Relaxed structures: CsCuAs

In CsCuAs, a fraction x of the Cu atoms was replaced by Ni. Every composition used one cell of 12 atoms with 4 of these sites, and the atoms and the lattice relaxed.

CsCuAs (P-1), relaxed in r2SCAN:
{"group": "P-1", "cell": {"a": 4.168, "b": 6.751, "c": 7.343, "alpha": 72.82, "beta": 73.52, "gamma": 90.0}, "sites": [["As", "2i", 0.3604, 0.1922, 0.2789], ["Cs", "2i", 0.0951, 0.3033, 0.8094], ["Cu", "2i", 0.2106, 0.9046, 0.5788]]}

CsCuAs (P-1), relaxed in PBEsol:
{"group": "P-1", "cell": {"a": 4.135, "b": 6.627, "c": 7.21, "alpha": 72.61, "beta": 73.35, "gamma": 89.99}, "sites": [["As", "2i", 0.3645, 0.1936, 0.2706], ["Cs", "2i", 0.0958, 0.3041, 0.8083], ["Cu", "2i", 0.21, 0.9036, 0.58]]}

Cs4Cu3NiAs4 (P1), spin-polarized, relaxed in PBEsol:
12
Lattice="2.0449 2.0564 6.5426 -4.0933 -6.623 0.0368 4.104 -6.6298 0.0333" pbc="T T T"
Cs 0.018 -8.237 1.273
Cs -0.011 -1.648 1.268
As -2.003 -4.863 1.799
As 2.009 -4.841 1.806
Ni 0 -5.123 2.784
Cu 4.104 -5.111 2.83
Cu -2.063 -6.099 3.807
Cu 2.066 -6.105 3.797
As 0.003 -6.2 4.803
As 4.099 -6.453 4.858
Cs 2.06 -2.931 5.278
Cs 2.052 -9.568 5.374

Cs2CuNiAs2 (P1), relaxed in r2SCAN:
12
Lattice="2.056 2.0692 6.6565 -4.1104 -6.7398 0.0594 4.1086 -6.7387 0.0606" pbc="T T T"
Cs -0.002 -8.403 1.332
Cs -0.002 -1.664 1.272
As -2.055 -4.924 1.95
As 2.055 -4.923 1.951
Ni 0 -5.235 2.864
Ni 4.109 -5.234 2.865
Cu -2.055 -6.267 3.869
Cu 2.055 -6.267 3.87
As 0 -6.387 4.894
As 4.109 -6.386 4.895
Cs 2.056 -3.013 5.418
Cs 2.055 -9.752 5.478

Cs2CuNiAs2 (P1), relaxed in PBEsol:
12
Lattice="2.0419 2.0341 6.5059 -4.0827 -6.627 0.0586 4.084 -6.6278 0.0591" pbc="T T T"
Cs 0.001 -8.271 1.316
Cs 0 -1.643 1.258
As -2.041 -4.87 1.849
As 2.043 -4.87 1.849
Ni 0.001 -5.142 2.79
Ni 4.084 -5.143 2.79
Cu -2.041 -6.165 3.797
Cu 2.042 -6.166 3.797
As 0.001 -6.258 4.835
As 4.084 -6.258 4.836
Cs 2.043 -9.583 5.342
Cs 2.043 -2.956 5.283

Cs4CuNi3As4 (P1), relaxed in PBEsol:
12
Lattice="2.0405 2.0181 6.4415 -4.0808 -6.6426 0.0806 4.0846 -6.6449 0.0802" pbc="T T T"
Cs -0.001 -1.644 1.254
Cs 0.001 -8.299 1.375
As -2.04 -4.902 1.822
As 2.043 -4.981 1.874
Ni -0.011 -5.145 2.785
Ni 4.096 -5.146 2.785
Cu -2.04 -6.18 3.813
Ni 2.043 -6.169 3.781
As 0.049 -6.277 4.788
As 4.036 -6.275 4.791
Cs 2.038 -3 5.248
Cs 2.05 -9.598 5.298

CsNiAs (P-1), relaxed in r2SCAN:
{"group": "P-1", "cell": {"a": 4.1, "b": 6.746, "c": 7.173, "alpha": 73.83, "beta": 73.41, "gamma": 89.99}, "sites": [["As", "2i", 0.3579, 0.1676, 0.2839], ["Cs", "2i", 0.0979, 0.3064, 0.8047], ["Ni", "2i", 0.2122, 0.8995, 0.5758]]}

CsNiAs (started in P-1), relaxed in PBEsol:
{"group": "C2/m", "cell": {"a": 13.416, "b": 4.084, "c": 6.62, "beta": 106.75}, "sites": [["As", "4i", 0.1374, 0.5, 0.836], ["Cs", "4i", 0.0993, 0, 0.3105], ["Ni", "4i", 0.2098, 0, 0.9009]]}
